Relaxed structures: Ba3CaRh2O9

In Ba3CaRh2O9, one Rh atom in 4 was replaced by Al, Co or Ni. All runs used one cell of 30 atoms, in which the atoms and the lattice relaxed.

Ba3CaRh2O9 (P-3m1), spin-polarized, relaxed in PBEsol:
{"group": "P-3m1", "cell": {"a": 5.758, "c": 7.106}, "sites": [["Ba", "1a", 0, 0, 0], ["Ba", "2d", "1/3", "2/3", 0.6693], ["Ca", "1b", 0, 0, 0.5], ["O", "3e", 0, 0.5, 0], ["O", "6i", 0.1784, 0.3568, 0.3143], ["Rh", "2d", "1/3", "2/3", 0.1594]]}

Ba3CaRh2O9 (P-3m1), spin-polarized, relaxed in HSE06:
{"group": "P-3m1", "cell": {"a": 5.775, "c": 7.133}, "sites": [["Ba", "1a", 0, 0, 0], ["Ba", "2d", "1/3", "2/3", 0.6675], ["Ca", "1b", 0, 0, 0.5], ["O", "3e", 0, 0.5, 0], ["O", "6i", 0.1798, 0.3597, 0.3122], ["Rh", "2d", "1/3", "2/3", 0.1579]]}

Ba3CaRh2O9 (P-3m1), spin-polarized, relaxed in HSEsol:
{"group": "P-3m1", "cell": {"a": 5.718, "c": 7.058}, "sites": [["Ba", "1a", 0, 0, 0], ["Ba", "2d", "1/3", "2/3", 0.3342], ["Ca", "1b", 0, 0, 0.5], ["O", "3e", 0, 0.5, 0], ["O", "6i", 0.1796, 0.3591, 0.6874], ["Rh", "2d", "1/3", "2/3", 0.8427]]}

Al substituting for Rh in Ba3CaRh2O9 (P-3m1), 1 in 4, spin-polarized, relaxed in PBEsol:
30
Lattice="5.7413 0 0 -2.8707 4.9721 0 0 0 14.2169" pbc="T T T"
Ba 0 0 0.008
Rh 2.871 1.657 1.128
O 1.534 0.886 2.21
O 4.207 0.886 2.21
O 2.871 3.201 2.21
Ba 0 3.315 2.455
Ca 0 0 3.609
Ba 2.871 1.657 4.798
O 0 1.777 4.917
O -1.331 4.083 4.917
O 1.331 4.083 4.917
Al 0 3.315 5.906
Ba 0 0 7.061
O 2.871 0.003 7.127
O 1.438 2.485 7.127
O 4.304 2.485 7.127
Rh 2.871 1.657 8.206
O 1.544 0.892 9.341
O 4.197 0.892 9.341
O 2.871 3.189 9.341
Ba 0 3.315 9.392
Ca 0 0 10.642
Ba 2.871 1.657 11.827
O 0 1.771 11.986
O -1.337 4.087 11.986
O 1.337 4.087 11.986
Rh 0 3.315 13.078
O 2.871 0.002 14.206
O 1.437 2.485 14.206
O 4.305 2.485 14.206

Al substituting for Rh in Ba3CaRh2O9 (P-3m1), 1 in 4, spin-polarized, relaxed in r2SCAN:
30
Lattice="5.7884 0 0 -2.8942 5.0129 0 0 0 14.309" pbc="T T T"
Ba 0 0 0.009
Rh 2.894 1.671 1.142
O 1.553 0.897 2.222
O 4.235 0.897 2.222
O 2.894 3.22 2.222
Ba 0 3.342 2.469
Ca 0 0 3.647
Ba 2.894 1.671 4.826
O 0 1.796 4.954
O -1.339 4.115 4.954
O 1.339 4.115 4.954
Al 0 3.342 5.903
Ba 0 0 7.103
O 2.894 0.014 7.181
O 1.459 2.5 7.181
O 4.329 2.5 7.181
Rh 2.894 1.671 8.256
O 1.564 0.903 9.402
O 4.224 0.903 9.402
O 2.894 3.207 9.402
Ba 0 3.342 9.45
Ca 0 0 10.706
Ba 2.894 1.671 11.897
O 0 1.792 12.067
O -1.342 4.117 12.067
O 1.342 4.117 12.067
Rh 0 3.342 13.158
O 2.894 0.001 14.3
O 1.448 2.506 14.3
O 4.341 2.506 14.3

Co substituting for Rh in Ba3CaRh2O9 (P-3m1), 1 in 4, spin-polarized, relaxed in PBEsol:
30
Lattice="5.7197 0 0 -2.8598 4.9534 0 0 0 14.1573" pbc="T T T"
Ba 0 0 0.021
O 2.86 0.002 0.013
O 1.432 2.475 0.013
O 4.288 2.475 0.013
Rh 2.86 1.651 1.155
O 1.522 0.879 2.251
O 4.198 0.879 2.251
O 2.86 3.196 2.251
Ba 0 3.302 2.405
Ca 0 0 3.605
Ba 2.86 1.651 4.784
O 0 1.823 4.886
O -1.281 4.042 4.886
O 1.281 4.042 4.886
Co 0 3.302 5.902
O -1.407 2.49 7.045
O 1.407 2.49 7.045
O 0 4.927 7.045
Ba 0 0 7.054
Rh 2.86 1.651 8.151
O 1.53 0.883 9.27
O 4.19 0.883 9.27
O 2.86 3.187 9.27
Ba 0 3.302 9.326
Ca 0 0 10.6
Ba 2.86 1.651 11.802
O 0 1.761 11.938
O -1.335 4.073 11.938
O 1.335 4.073 11.938
Rh 0 3.302 13.034

Ni substituting for Rh in Ba3CaRh2O9 (P-3m1), 1 in 4, spin-polarized, relaxed in PBEsol:
30
Lattice="5.7211 0 0 -2.8606 4.9546 0 0 0 14.1768" pbc="T T T"
Ba 0 0 0.022
O 2.861 0.006 0.006
O 1.435 2.475 0.006
O 4.286 2.475 0.006
Rh 2.861 1.652 1.149
O 1.521 0.878 2.239
O 4.2 0.878 2.239
O 2.861 3.198 2.239
Ba 0 3.303 2.436
Ca 0 0 3.608
Ba 2.861 1.652 4.798
O 0 1.819 4.879
O -1.285 4.045 4.879
O 1.285 4.045 4.879
Ni 0 3.303 5.9
Ba 0 0 7.044
O -1.424 2.481 7.077
O 1.424 2.481 7.077
O 0 4.948 7.077
Rh 2.861 1.652 8.171
O 1.533 0.885 9.293
O 4.188 0.885 9.293
O 2.861 3.185 9.293
Ba 0 3.303 9.325
Ca 0 0 10.622
Ba 2.861 1.652 11.823
O 0 1.762 11.956
O -1.335 4.074 11.956
O 1.335 4.074 11.956
Rh 0 3.303 13.051

Ni substituting for Rh in Ba3CaRh2O9 (P-3m1), 1 in 4, spin-polarized, relaxed in HSEsol:
30
Lattice="5.6924 0 0 -2.8462 4.9297 0 0 0 14.0911" pbc="T T T"
Ba 0 0 0.011
O 2.846 0.02 0.002
O 1.44 2.455 0.002
O 4.252 2.455 0.002
Rh 2.846 1.643 1.135
O 1.527 0.881 2.221
O 4.166 0.881 2.221
O 2.846 3.167 2.221
Ba 0 3.286 2.399
Ca 0 0 3.579
Ba 2.846 1.643 4.734
O 0 1.826 4.859
O -1.265 4.017 4.859
O 1.265 4.017 4.859
Ni 0 3.286 5.849
Ba 0 0 7.002
O 2.846 0.026 7.048
O 1.446 2.452 7.048
O 4.247 2.452 7.048
Rh 2.846 1.643 8.116
O 1.538 0.888 9.222
O 4.154 0.888 9.222
O 2.846 3.154 9.222
Ba 0 3.286 9.31
Ca 0 0 10.573
Ba 2.846 1.643 11.776
O 0 1.761 11.889
O -1.321 4.049 11.889
O 1.321 4.049 11.889
Rh 0 3.286 12.974
